Computed properties of Ga2GeSe (R3m)

This crystal was built from Ga2CTe (R3m; itself made from InSb by substitution) by replacing Te by Se, then replacing C by Ge.

How was it computed?
The geometry is from PBE+D3(BJ) (ABINIT, 37 Ha cutoff) under symmetry constraints.

Computing times, on virtual CPUs of a shared Intel Xeon (Granite Rapids) server
Method | k-points | One run
PBE+D3(BJ) (ABINIT) | 10×10×10 | 3.8 min on 16 CPUs
r2SCAN+D3(BJ) (GPAW) | 10×10×10 | not given
One run is the wall time to compute the 4-atom cell from scratch, at fixed geometry with those k-points, plus any analysis of its bands, orbitals and charges, which differs between methods.

The density of states is a broadened average over interpolated bands, and can be 20% or more from the value at the Fermi level itself. The Fermi velocity is from interpolated bands, which at times puts it 10 to 20% too low.

Where are the atoms?
data_Ga2GeSe
_symmetry_space_group_name_H-M 'R3m'
_symmetry_Int_Tables_number 160
_cell_length_a 4.119
_cell_length_b 4.119
_cell_length_c 19.783
_cell_angle_alpha 90
_cell_angle_beta 90
_cell_angle_gamma 120
loop_
_atom_site_label
_atom_site_fract_x
_atom_site_fract_y
_atom_site_fract_z
Ge1 0 0 0.1323
Ga1 0 0 0.0087
Ga2 0 0 0.4883
Se1 0 0 0.6206

What does the calculation predict?
Property | PBE+D3(BJ)
Formation energy (eV/atom) | −0.215
Volume per atom (Å³) | 24.23
Density of states at E_F (states/eV per atom) | 0.15
Mean Fermi velocity (10⁵ m/s) | 3.9

It has no band gap in PBE+D3(BJ), and the states at the Fermi level are mainly Ge p and Ga p.

What is known of its stability?
At 0 K, local-orbital LDA in the program CP2K finds no imaginary vibration at the zone centre.